Crystal record: Mg7S5Se2 (I-4m2)

This crystal was modelled from Cd7S5Se2 (I-4m2; itself made from CdS by substitution) by replacing Cd by Zn, then replacing Zn by Mg.

The geometry is from PBEsol (VASP, 450 eV cutoff) under symmetry constraints. Single-point runs followed with SCAN (VASP). Values from the machine-learned potential SevenNet-l3i5+D3(BJ) follow a separate relaxation.

Computing times, on virtual CPUs of a shared server
Method | k-points | One run
PBEsol (VASP) | 6×6×6 | 4.3 min on 1 CPU
SCAN (VASP) | 6×6×6 | 28 min on 4 CPUs
SevenNet-l3i5+D3(BJ) | n/a | under 1 s on 1 CPU
One run is the wall time to compute the 14-atom cell from scratch, at fixed geometry with those k-points, plus any analysis of its bands, orbitals and charges, which differs between methods.

The formation energy's elemental references include the S8 molecule.

Property | Method and value
Band gap (eV) | PBEsol gives 2.83, SCAN gives 3.58
Formation energy (eV/atom) | PBEsol gives −1.351, SevenNet-l3i5+D3(BJ) gives −1.420
Volume per atom (Å³) | PBEsol gives 23.51, SevenNet-l3i5+D3(BJ) gives 23.28
Bulk modulus (GPa) | SevenNet-l3i5+D3(BJ) gives 57
Harmonic-mean electron mass (m_e) | PBEsol gives 0.241
Shear modulus (GPa) | SevenNet-l3i5+D3(BJ) gives 17

In PBEsol the gap is nearly direct; the valence edge is mainly Se p; the conduction edge is mainly S s and Mg s.

At 0 K, local-orbital PBEsol in the program SIESTA finds no imaginary vibration at the zone centre.

The crystal is tetragonal (I-4m2). Its primitive cell in POSCAR format:
Mg7S5Se2
1.0
0 0 4.0566
0 -4.0566 0
20.0029 2.0283 2.0283
S Se Mg
5 2 7
Direct
0.0345 0.4655 0.9311
0.4655 0.0345 0.0689
0.8966 0.6034 0.2069
0.75 0.75 0.5
0.6034 0.8966 0.7931
0.3233 0.1767 0.3534
0.1767 0.3233 0.6466
0.6382 0.3618 0.7237
0.0689 0.9311 0.8622
0.5 0.5 0
0.9311 0.0689 0.1378
0.3618 0.6382 0.2763
0.7848 0.2152 0.4305
0.2152 0.7848 0.5695